Relaxed structures: Hf2GeSiO8

A uniaxial stress strained Hf2GeSiO8 along [100]. Positive strain is tensile. The atoms and the rest of the lattice relaxed, so that the only stress is the imposed one.

Hf2GeSiO8 (I-4), -3% uniaxial strain along [100], relaxed in PBEsol (Quantum ESPRESSO):
{"group": "C2", "cell": {"a": 6.674, "b": 10.53, "c": 4.645, "beta": 133.46}, "sites": [["Ge", "2b", 0, 0.7555, 0.5], ["Hf", "2a", 0, 0.5013, 0], ["Hf", "2b", 0, 0.2473, 0.5], ["O", "4c", 0.1643, 0.0787, 0.9091], ["O", "4c", 0.167, 0.6678, 0.3919], ["O", "4c", 0.222, 0.332, 0.0503], ["O", "4c", 0.2489, 0.9205, 0.4197], ["Si", "2a", 0, 0.998, 0]]}

Hf2GeSiO8 (I-4), -1.5% uniaxial strain along [100], relaxed in PBEsol (Quantum ESPRESSO):
{"group": "C2", "cell": {"a": 6.722, "b": 10.483, "c": 4.716, "beta": 134.24}, "sites": [["Ge", "2b", 0, 0.7527, 0.5], ["Hf", "2a", 0, 0.5006, 0], ["Hf", "2b", 0, 0.2487, 0.5], ["O", "4c", 0.165, 0.079, 0.911], ["O", "4c", 0.1677, 0.6679, 0.3918], ["O", "4c", 0.2227, 0.332, 0.0527], ["O", "4c", 0.2492, 0.4206, 0.5809], ["Si", "2a", 0, 0.999, 0]]}

Hf2GeSiO8 (I-4), +1.5% uniaxial strain along [100], relaxed in PBEsol (Quantum ESPRESSO):
{"group": "C2", "cell": {"a": 6.785, "b": 10.401, "c": 4.761, "beta": 134.25}, "sites": [["Ge", "2b", 0, 0.2473, 0.5], ["Hf", "2a", 0, 0.4994, 0], ["Hf", "2b", 0, 0.7512, 0.5], ["O", "4c", 0.1637, 0.921, 0.9096], ["O", "4c", 0.1668, 0.3319, 0.3905], ["O", "4c", 0.2224, 0.6682, 0.0535], ["O", "4c", 0.249, 0.5794, 0.5821], ["Si", "2a", 0, 0.001, 0]]}

Hf2GeSiO8 (I-4), +3% uniaxial strain along [100], relaxed in PBEsol (Quantum ESPRESSO):
{"group": "C2", "cell": {"a": 6.8, "b": 10.364, "c": 4.734, "beta": 133.51}, "sites": [["Ge", "2b", 0, 0.2446, 0.5], ["Hf", "2a", 0, 0.4988, 0], ["Hf", "2b", 0, 0.7524, 0.5], ["O", "4c", 0.1618, 0.9213, 0.9063], ["O", "4c", 0.1652, 0.3318, 0.3894], ["O", "4c", 0.2216, 0.6684, 0.052], ["O", "4c", 0.2491, 0.0796, 0.4174], ["Si", "2a", 0, 0.002, 0]]}

Hf2GeSiO8 (I-4), +3% uniaxial strain along [100], other dimensions held, relaxed in PBEsol (Quantum ESPRESSO):
{"group": "C2", "cell": {"a": 6.874, "b": 10.441, "c": 4.788, "beta": 134.15}, "sites": [["Ge", "2b", 0, 0.7527, 0.5], ["Hf", "2a", 0, 0.5006, 0], ["Hf", "2b", 0, 0.2482, 0.5], ["O", "4c", 0.1625, 0.0783, 0.4173], ["O", "4c", 0.1659, 0.6688, 0.9428], ["O", "4c", 0.2218, 0.331, 0.3899], ["O", "4c", 0.2493, 0.4214, 0.9156], ["Si", "2a", 0, 0.9993, 0]]}
